Crystal record: U2NiCdSn2 (P-6m2)

This crystal was built from U2NiZnSn2 (P-6m2; itself made from UCuSn by substitution) by replacing Zn by Cd.

Structure relaxed by PBEsol in our DFT code. Also run on that structure: the hybrid HSE06 (our DFT code).

Computing times, on virtual CPUs of a shared AMD EPYC server
Method | k-points | One run
PBEsol (our DFT code) | 9×9×6 | 86 s on 2 CPUs
r2SCAN (VASP) | 9×9×6 | not given
HSE06 (our DFT code) | 7×7×5 | 3.4 min on 16 CPUs
One run is the wall time to compute the 6-atom cell from scratch, at fixed geometry with those k-points, plus any analysis of its bands, orbitals and charges, which differs between methods.

In compounds of U, Np and Pu the orbital moment opposes the spin and is usually the larger, so a spin moment doesn't compare with a measured moment. Several 5f metals to which DFT gives moments, such as δ-Pu and UAl2, really have no magnetic order. Spin-orbit coupling is left out of the properties listed below, though it is strong in a 5f shell. PBEsol: Without a Hubbard U, the 5f levels lie too near the Fermi level, and PBEsol's volumes for magnetic 5f compounds are typically 4 to 5% below the measured ones. HSE06: A partly filled 5f shell can settle in one of several states, which need not be the lowest, nor the same in every cell. HSE06 tends to make a metal's bands too wide and its moments too large, so a GGA is often nearer to measurement. Bulk U2NiCdSn2 was computed with parallel spins. At its relaxed geometry under PBEsol, the lower of two antiparallel starts ends within 15 meV per magnetic atom, so the true order is left open.

The crystal is hexagonal (P-6m2). Its primitive cell in JSON:
{"lattice_angstrom": [[-2.446, 4.2366, 0.0], [-2.446, -4.2366, 0.0], [0.0, 0.0, 5.9394]], "species": ["Ni", "Cd", "Sn", "Sn", "U", "U"], "fractional": [[0.3333, 0.6667, 0.5], [0.6667, 0.3333, 0.0], [0.6667, 0.3333, 0.5], [0.3333, 0.6667, 0.0], [0.0, 0.0, 0.2853], [0.0, 0.0, 0.7147]]}

At 0 K, the machine-learned potential PET-OMat-S finds no imaginary vibration in a supercell of 48 atoms.

Property | Method and value
Formation energy (eV/atom) | PBEsol gives 0.010
Spin moment per atom (μB) | PBEsol gives 0.77, HSE06 gives 0.94
Volume per atom (Å³) | PBEsol gives 20.52

It has no band gap in PBEsol, and the states at the Fermi level are mainly U f. It has none in HSE06 either. SOGGA11 in the program VASP disagrees on the spin moment per atom, giving 0.00 μB.